Relaxed structures: Ga4SeS3

One point defect at a time was put into Ga4SeS3: Se-on-S antisite (site 1 of 3); Ga vacancy (site 1 of 4). The perfect cell has 32 atoms. Its lattice was held, and the atoms relaxed.

A neutral Se-on-S antisite (site 1 of 3) in Ga4SeS3 (P3m1), 32-atom cell, relaxed in PBE+D3(BJ) (GPAW):
{"group": "P3m1", "cell": {"a": 7.298, "c": 15.579}, "sites": [["Ga", "1a", 0, 0, 0.6658], ["Ga", "1a", 0, 0, 0.8231], ["Ga", "1c", "2/3", "1/3", 0.1747], ["Ga", "1c", "2/3", "1/3", 0.3324], ["Ga", "3d", 0.1671, 0.3342, 0.3326], ["Ga", "3d", 0.1685, 0.3371, 0.1752], ["Ga", "3d", 0.5002, 0.0004, 0.6656], ["Ga", "3d", 0.5004, 0.0008, 0.8228], ["S", "1a", 0, 0, 0.401], ["S", "1c", "2/3", "1/3", 0.5961], ["S", "3d", 0.0002, 0.5001, 0.1053], ["S", "3d", 0.1667, 0.3333, 0.5965], ["S", "3d", 0.5002, 0.0004, 0.4018], ["Se", "1a", 0, 0, 0.096], ["Se", "1c", "2/3", "1/3", 0.9034], ["Se", "3d", 0.167, 0.334, 0.9026]]}

A neutral Ga vacancy (site 1 of 4) in Ga4SeS3 (P3m1), 32-atom cell, relaxed in PBE+D3(BJ) (GPAW):
31
Lattice="6.3207 3.6492 0 -6.3207 3.6492 0 0 0 15.5787" pbc="T T T"
S 0.995 1.83 1.705
S -2.158 3.647 1.741
S 4.162 3.663 1.741
S 0.997 5.479 1.717
Ga 3.099 1.83 2.798
Ga -0.047 3.652 2.809
Ga 6.274 3.658 2.809
Ga 3.098 5.479 2.822
Ga 3.092 1.83 5.261
Ga -0.057 3.65 5.275
Ga 6.263 3.659 5.275
Ga 3.093 5.479 5.285
S 4.151 3.648 6.349
S -2.169 3.661 6.349
S 0.995 1.83 6.36
S 0.984 5.479 6.361
S 3.071 5.479 9.358
S -0.159 0.1 9.534
S -0.159 3.56 9.534
S 2.792 1.83 9.741
Ga 0.925 5.479 10.325
Ga -2.29 3.646 10.559
Ga 4.03 3.663 10.559
Ga 0.776 1.83 11.047
Ga 1.328 5.479 12.792
Ga 4.357 3.626 12.978
Ga -1.963 3.683 12.978
Se 0.467 0.365 13.307
Se 0.467 3.295 13.307
Se -2.995 1.83 14.213
Se -2.735 5.479 14.334
